Crystal record: GdCrGe3 (P63/mmc)

The starting structure is that of NdCrGe3 (P63/mmc), with Nd replaced by Gd.

VASP relaxed the atoms and the lattice in PBE+U, with PBE PAW potentials (Cr_pv, Ge_d, Gd), a 520 eV cutoff, Gaussian smearing of 0.1 eV, U = 6 eV on Gd f and 5×5×5 k-points along the computed cell's own vectors. The spins are collinear and spin–orbit coupling is left out, so no moment has an orbital part. An atom's moment is the part within a sphere round it, so the atoms' moments needn't add up to the cell's. In a test, such moments on V to Ni lay typically 0.2 to 0.4 μB from measured ordered moments. In a test, a search of spin orders like the one below ended with antiparallel spins for three in four known antiferromagnets, and with parallel ones for seven in eight ferromagnets.

Computing times, on virtual CPUs of a shared Intel Xeon server
Method | k-points | Work | Runs | Total CPU time
PBE+U (VASP) | 5×5×5 | 1 cell of 10 atoms, relaxed | 5 | 88 min
A total includes any relaxation, mostly from another method's geometry, and further runs for band edges, spin states, other properties or references, whose cells and meshes can differ.

The PBE+U formation energy is against the pure elements, each relaxed by the same method, and has no fitted corrections. In a test on known compounds, such values lay typically 0.05 eV per atom from measured enthalpies, and over 0.18 in one case of ten. It doesn't show whether the crystal is stable against other compounds.

The crystal is hexagonal, P63/mmc (No. 194), with a = 6.119 Å, c = 5.681 Å. These and the sites are of the conventional cell, and the computed one has 10 atoms.

Element | Site | Position | Spin moment in PBE+U (μB)
Cr | 2a | 0, 0, 0 | −1.58
Ge | 6h | 0.1927, 0.3854, 1/4 | 0.02
Gd | 2d | 2/3, 1/3, 1/4 | 6.94

Net spin moment of the 10-atom cell: PBE+U gives 11.44 μB
Formation energy: PBE+U gives −0.351 eV/atom
Volume: PBE+U gives 18.42 Å³ per atom

In PBE+U the state given has antiparallel spins that don't cancel, and no gap or one of under 0.1 eV. Its spins started with sizes of 3 μB on Cr and 7 μB on Gd. The crystal was first relaxed from a start with the spin of Gd opposed to those of the 3d metals, and two other patterns of signs were then tried at that geometry. The first state is the one given. The nearest other had parallel spins, with a net moment of 16.94 μB for this cell, and lay 28 meV per atom of Cr or Gd above it. An order that wasn't tried may lie lower. The relaxation kept the symmetry of the atoms and their starting spins. Any distortions of under 0.02 Å were then averaged out.